Relaxed structures: BaAu2O2

In BaAu2O2, every Au atom was replaced by Cu, Ag or In. Each began in the structure of BaAu2O2, and the atoms and the lattice relaxed within its symmetry.

BaIn2O2 (I41/amd), unstable to distortion according to a learned potential, relaxed in PBEsol:
{"group": "I4_1/amd", "origin": 2, "cell": {"a": 6.646, "c": 10.359}, "sites": [["Ba", "4a", 0, 0.25, 0.875], ["In", "8d", 0, 0, 0.5], ["O", "8e", 0, 0.25, 0.1144]]}

BaIn2O2 (I41/amd), unstable to distortion according to a learned potential, relaxed in HSE06:
{"group": "I4_1/amd", "origin": 2, "cell": {"a": 6.825, "c": 10.208}, "sites": [["Ba", "4b", 0, 0.25, 0.375], ["In", "8c", 0, 0, 0], ["O", "8e", 0, 0.25, 0.1308]]}

BaIn2O2 (I41/amd), held on the lattice of BaAu2O2, relaxed in r2SCAN:
{"group": "I4_1/amd", "origin": 2, "cell": {"a": 6.006, "c": 10.614}, "sites": [["Ba", "4b", 0, 0.25, 0.375], ["In", "8c", 0, 0, 0], ["O", "8e", 0, 0.25, 0.1475]]}

BaIn2O2 (I41/amd), held on the lattice of BaAu2O2, relaxed in PBEsol:
{"group": "I4_1/amd", "origin": 2, "cell": {"a": 5.937, "c": 10.514}, "sites": [["Ba", "4b", 0, 0.25, 0.375], ["In", "8c", 0, 0, 0], ["O", "8e", 0, 0.25, 0.1494]]}

BaIn2O2 (I41/amd), held on the lattice of BaAu2O2, relaxed in HSE06:
{"group": "I4_1/amd", "origin": 2, "cell": {"a": 6.074, "c": 10.492}, "sites": [["Ba", "4b", 0, 0.25, 0.375], ["In", "8c", 0, 0, 0], ["O", "8e", 0, 0.25, 0.1449]]}
